Computed properties of Sr4TiGeO8 (Cmmm)

Sr4TiGeO8 was built from Ca2SiO4 (I4/mmm) by replacing Ca by Sr, then replacing 50% of the Si by Ge in an ordered pattern, then replacing Si by Ti.

VASP relaxed the cell in r2SCAN, with PBE PAW potentials (O, Ti_sv, Ge_d, Sr_sv), a 520 eV cutoff, Gaussian smearing of 0.02 eV. That geometry also served for the hybrid HSE06 (VASP). A copy was also relaxed with PBEsol (VASP).

Computing times, on virtual CPUs of a shared Intel Xeon server
Method | k-points | One run
r2SCAN (VASP) | 5×5×5 | not given
r2SCAN (GPAW) | 5×5×5 | 19 min on 8 CPUs
PBEsol (VASP) | 5×5×5 | not given
MS0 (VASP) | 5×5×5 | not given
LAK (VASP) | 5×5×5 | not given
HSE06 (VASP) | 3×3×3 | not given
HSE06+BSE (VASP) | 5×4×5 | not given
One run is the wall time to compute the 14-atom cell from scratch, at fixed geometry with those k-points, plus any analysis of its bands, orbitals and charges, which differs between methods. The time of a method with +BSE in its name includes its semilocal bands and screening, but not the run whose gap it borrows.

The crystal is orthorhombic (Cmmm). Its primitive cell in fractional coordinates:
a, b, c = 5.451, 5.45, 6.839 Å; α, β, γ = 90°, 113.48°, 90°
O 0.7529 0.2463 0
O 0.2471 0.7537 0
O 0.7529 0.7537 0
O 0.2471 0.2463 0
O 0.8464 0 0.6928
O 0.3417 0.5 0.6835
O 0.6583 0.5 0.3165
O 0.1536 0 0.3072
Ge 0 0 0
Ti 0.5 0.5 0
Sr 0.646 0 0.2921
Sr 0.1446 0.5 0.2892
Sr 0.8554 0.5 0.7108
Sr 0.354 0 0.7079

Ti has 6 O at 1.95 to 1.99 Å; Ge has 6 O at 1.90 to 1.93 Å.

Property | Method and value
Band gap (eV) | r2SCAN gives 3.42, HSE06 gives 4.64, PBEsol gives 3.02
Formation energy (eV/atom) | r2SCAN gives −3.060, PBEsol gives −2.887
Volume per atom (Å³) | r2SCAN gives 13.31, PBEsol gives 13.13

In r2SCAN the gap is direct; the valence edge is mainly O p; the conduction edge is mainly Ti d. Excitons were added by the Bethe-Salpeter equation (HSE06+BSE, in VASP), on PBEsol bands moved rigidly to the gap of HSE06. In tests, such excitons' binding energies lay up to 35% above those of published calculations. The ions are held still. In a polar crystal their screening weakens the real binding, at times severalfold if it is well under 1 eV. The equation's k-mesh and limited bands can put its refractive index 5% off, or 10% near the absorption edge. HSE06's gap is often 1 to 3 eV too narrow in a wide-gap crystal, and about 1 eV in a thin film, which puts the excitons too low by as much, and an index up to 15% too high. In HSE06+BSE, the lowest direct exciton's binding energy is 0.78 eV, the lowest bright exciton's energy is 3.86 eV and the mean refractive index at 589 nm is 2.14. The binding energy counts from the smallest direct gap, and that exciton is dark or weak.

At 0 K, the machine-learned potential MACE-MPA-0 finds no imaginary vibration in a supercell of 56 atoms.